Relaxed structures: In3GaTe2Se2

Films of In3GaTe2Se2 with (100) faces were cut to different thicknesses. Each has the bulk's composition, and bare surfaces. Indices refer to the conventional cell of the ordered crystal (C2). On the tetragonal axes of the simpler crystal in which Se and Te aren't told apart, (100) is of the type {100}. The in-plane lattice was held at the bulk's, and all atoms relaxed.

In3GaTe2Se2 (C2), relaxed in r2SCAN (VASP):
{"group": "C2", "cell": {"a": 10.843, "b": 8.56, "c": 6.731, "beta": 128.33}, "sites": [["Ga", "2a", 0, 0.5014, 0], ["In", "2a", 0, 0.9462, 0], ["In", "2b", 0, 0.0498, 0.5], ["In", "2b", 0, 0.5179, 0.5], ["Se", "4c", 0.1578, 0.6637, 0.3798], ["Te", "4c", 0.1755, 0.3285, 0.9372]]}

In3GaTe2Se2 (C2), relaxed in PBEsol (GPAW):
{"group": "C2", "cell": {"a": 10.509, "b": 8.142, "c": 6.657, "beta": 129.24}, "sites": [["Ga", "2a", 0, 0.4955, 0], ["In", "2a", 0, 0.0189, 0], ["In", "2b", 0, 0.4865, 0.5], ["In", "2b", 0, 0.979, 0.5], ["Se", "4c", 0.1684, 0.3277, 0.9404], ["Te", "4c", 0.1848, 0.6824, 0.4203]]}

The (100) surface of In3GaTe2Se2 (C2), 4.1 Å film, relaxed in r2SCAN (VASP):
8
Lattice="8.5598 0 0 0 6.7308 0 0 0 16.0102" pbc="T T F"
Te 1.403 1.673 6.436
Se 7.196 4.793 6.67
In 3.558 0.005 8.005
In 8.312 0.005 8.005
Ga 0.123 3.371 8.005
In 5.049 3.371 8.005
Se 7.196 1.949 9.34
Te 1.403 5.069 9.574

The (100) surface of In3GaTe2Se2 (C2), 4.1 Å film, relaxed in PBEsol (GPAW):
8
Lattice="8.1416 0 0 0 6.658 0 0 0 16.0102" pbc="T T F"
Te 1.412 1.661 6.432
Se 6.774 4.758 6.655
In 3.544 0.005 8.005
In 7.912 0.005 8.005
Ga 0.117 3.334 8.005
In 4.622 3.334 8.005
Se 6.774 1.911 9.355
Te 1.412 5.008 9.578

The (100) surface of In3GaTe2Se2 (C2), 8.1 Å film, relaxed in r2SCAN (VASP):
16
Lattice="8.5598 0 0 0 6.7308 0 0 0 20.0848" pbc="T T F"
Te 1.329 1.823 6.394
Se 7.111 4.885 6.702
In 8.447 0.019 7.941
In 3.912 0.891 8.009
Ga 8.516 3.368 7.997
In 4.769 3.986 8.065
Se 7.176 1.84 9.378
Te 1.539 4.981 9.39
Se 2.896 1.541 10.707
Te 5.819 5.132 10.694
In 0.489 6.127 12.02
Ga 4.236 0.014 12.088
In 8.192 2.491 12.075
In 4.167 3.363 12.144
Se 2.831 5.227 13.383
Te 5.608 1.559 13.691

The (100) surface of In3GaTe2Se2 (C2), 8.1 Å film, relaxed in PBEsol (GPAW):
16
Lattice="8.1416 0 0 0 6.658 0 0 0 20.0848" pbc="T T F"
Te 1.344 1.786 6.415
Se 6.707 4.836 6.684
In 8.025 0.014 7.953
Ga 8.114 3.333 8.003
In 3.802 0.692 8.093
In 4.427 3.819 8.096
Se 6.758 1.812 9.417
Te 1.529 4.935 9.446
Te 5.6 5.069 10.639
Se 2.687 1.533 10.667
In 7.873 2.653 11.992
In 0.357 6.184 11.989
Ga 4.044 0.012 12.082
In 3.955 3.332 12.132
Se 2.636 5.167 13.401
Te 5.415 1.559 13.67

The (100) surface of In3GaTe2Se2 (C2), 12.2 Å film, relaxed in r2SCAN (VASP):
24
Lattice="8.5598 0 0 0 6.7308 0 0 0 24.1594" pbc="T T F"
Te 1.328 1.786 6.303
Se 7.114 4.884 6.621
In 8.394 0.038 7.887
Ga 0.013 3.39 7.897
In 3.794 0.7 7.965
In 4.868 3.746 7.981
Se 7.2 1.907 9.299
Te 1.52 5.019 9.344
Te 5.765 5.186 10.619
Se 2.85 1.551 10.742
In 0.315 0.011 12.08
Ga 4.193 0.011 12.08
In 4.199 3.376 12.08
In 8.322 3.376 12.08
Se 2.85 5.202 13.417
Te 5.765 1.567 13.54
Te 1.52 1.734 14.815
Se 7.2 4.846 14.86
In 4.868 3.007 16.179
In 3.794 6.053 16.195
Ga 0.013 3.363 16.263
In 8.394 6.714 16.272
Se 7.114 1.869 17.539
Te 1.328 4.967 17.856

The (100) surface of In3GaTe2Se2 (C2), 12.2 Å film, relaxed in PBEsol (GPAW):
24
Lattice="8.1416 0 0 0 6.658 0 0 0 24.1594" pbc="T T F"
Te 1.327 1.761 6.412
Se 6.701 4.832 6.706
In 7.976 0.034 7.984
Ga 0.007 3.343 8.01
In 3.752 0.629 8.107
In 4.435 3.721 8.089
Se 6.791 1.855 9.457
Te 1.532 4.966 9.463
Te 5.562 5.154 10.594
Se 2.646 1.576 10.721
In 0.116 0.011 12.08
Ga 3.964 0.011 12.08
In 4.055 3.34 12.08
In 8.106 3.34 12.08
Se 2.646 5.103 13.439
Te 5.562 1.525 13.565
Te 1.532 1.713 14.696
Se 6.791 4.825 14.703
In 4.435 2.959 16.071
Ga 0.007 3.337 16.149
In 3.752 6.05 16.052
In 7.976 6.645 16.175
Se 6.701 1.847 17.453
Te 1.327 4.919 17.747
